ScInPo2 (P-3m1)

This crystal was built from ScTe (P63/mmc) by making a 1 + 1 superlattice of Sc and In (0001) planes, then replacing Te by Po.

VASP relaxed the cell in r2SCAN, with PBE PAW potentials (Sc_sv, In_d, Po_d), a 450 eV cutoff, Gaussian smearing of 0.1 eV. A copy was also relaxed with PBEsol (VASP), the machine-learned potential PET-MAD-S 1.6 and SCAN (VASP).

Computing times, on virtual CPUs of a shared Intel Xeon server
Method | k-points | One run
r2SCAN (VASP) | 11×11×5 | 4.4 min on 1 CPU
PBEsol (VASP) | 11×11×5 | 83 s on 1 CPU
SCAN (VASP) | 11×11×5 | 3 min on 2 CPUs
HSE06 (VASP) | 10×10×6 | 14 min on 16 CPUs
PET-MAD-S 1.6 | n/a | under 1 s on 1 CPU
One run is the wall time to compute the 4-atom cell from scratch, at fixed geometry with those k-points, plus any analysis of its bands, orbitals and charges, which differs between methods. HSE06 (VASP) takes its exact exchange from every second k-point along each axis.

Spin-orbit coupling splits the 6p bands of Po by 2 eV or more, so the gaps, masses and densities of states of a method without it are rough. The Fermi velocity is from interpolated bands, which at times puts it 10 to 20% too low. The density of states is a broadened average over interpolated bands, and can be 20% or more from the value at the Fermi level itself.

The crystal is trigonal (P-3m1). Its primitive cell in extended XYZ format, in Å:
4
Lattice="4.3314 0 0 -2.1657 3.7511 0 0 0 8.3074" pbc="T T T"
In 0 0 0
Sc 0 0 4.154
Po 0 2.501 2.421
Po 2.166 1.25 5.886

At 0 K, PBEsol finds no imaginary vibration at the zone centre.

Property | r2SCAN | PBEsol | PET-MAD-S 1.6 | SCAN
Formation energy (eV/atom) | −0.747 | −0.579 | −0.725 | −0.614
Volume per atom (Å³) | 33.74 | 31.87 | 33.75 | 32.82
Bulk modulus (GPa) | 32 | 36 | 32 | n/a
Density of states at E_F (states/eV per atom) | 0.13 | 0.19 | n/a | 0.15
Shear modulus (GPa) | 17 | 18 | 24 | n/a
Debye temperature from elasticity (K) | 159 | 162 | 189 | n/a
Highest phonon at Γ (cm⁻¹) | n/a | 225 | 208 | n/a
Mean Fermi velocity (10⁵ m/s) | n/a | 5.1 | n/a | 5.1

It has no band gap in r2SCAN, and the states at the Fermi level are mainly Sc d. It has none in HSE06 either.